SrSnSe2 (Cm)

The starting structure is a calculated one from the Alexandria database (agm005671796).

VASP relaxed the cell in HSE06, with PBE PAW potentials (Se, Sr_sv, Sn_d), a 500 eV cutoff, Gaussian smearing of 0.02 eV, 25% exact exchange screened at 0.2 1/Å, and energies, forces and stresses corrected to twice the k-points along each axis by r2SCAN's change. That geometry also served for RPA@r2SCAN (VASP). A copy was also relaxed with r2SCAN (VASP).

Computing times, on virtual CPUs of a shared Intel Xeon server
Method | k-points | One run
HSE06 (VASP) | 5×5×4 | 6.2 min on 16 CPUs
r2SCAN (VASP) | 6×6×5 | 90 s on 1 CPU
r2SCAN-L (VASP) | 6×6×5 | 98 s on 1 CPU
LAK (VASP) | 6×6×5 | 2.4 min on 1 CPU
r2SCAN0 (VASP) | 4×4×3 | 2.2 min on 12 CPUs
RPA@r2SCAN (VASP) | n/a | 34 min on 16 CPUs
One run is the wall time to compute the 4-atom cell from scratch, at fixed geometry with those k-points, plus any analysis of its bands, orbitals and charges, which differs between methods. Semilocal runs correct the energies, forces and stresses of HSE06 (VASP) and r2SCAN0 (VASP) for a coarse k-mesh, and a single run's time leaves them out. The RPA's time for a cell covers about twenty starts of its program, on the primitive cell and several k-meshes, which count as one run.

The RPA's numerical error is about 5 meV per atom in a crystal with a clear gap and 15 in one without, or at times three times that, so it doesn't resolve smaller differences.

Property | HSE06 | r2SCAN | RPA@r2SCAN
Band gap (eV) | 0.78 | 0.68 | n/a
Formation energy (eV/atom) | −1.341 | −1.402 | −1.392
Volume per atom (Å³) | 29.86 | 30.00 | n/a
Harmonic-mean electron mass (m_e) | n/a | 0.231 | n/a

r2SCAN0 typically makes a semiconductor's gap 0.7 eV too wide. The hybrid r2SCAN0 in the program VASP disagrees on the band gap, giving 1.61 eV. LDA in the program GPAW disagrees on the band gap, giving 0.24 eV.

At 0 K, PBEsol in the program Quantum ESPRESSO finds a vibration that is very soft or unstable. Local-orbital vdW-DF-C09 in the program SIESTA relaxes the crystal into a higher symmetry, or very nearly so.

The crystal is monoclinic (Cm). Its primitive cell in JSON:
{"lattice_angstrom": [[3.1103, -3.0825, 0.0042], [3.1103, 3.0825, 0.0042], [0.0053, 0.0, 6.2289]], "species": ["Se", "Se", "Sr", "Sn"], "fractional": [[0.0295, 0.0295, 0.505], [0.4962, 0.4962, 0.9707], [0.9984, 0.9984, 0.0013], [0.4788, 0.4788, 0.5239]]}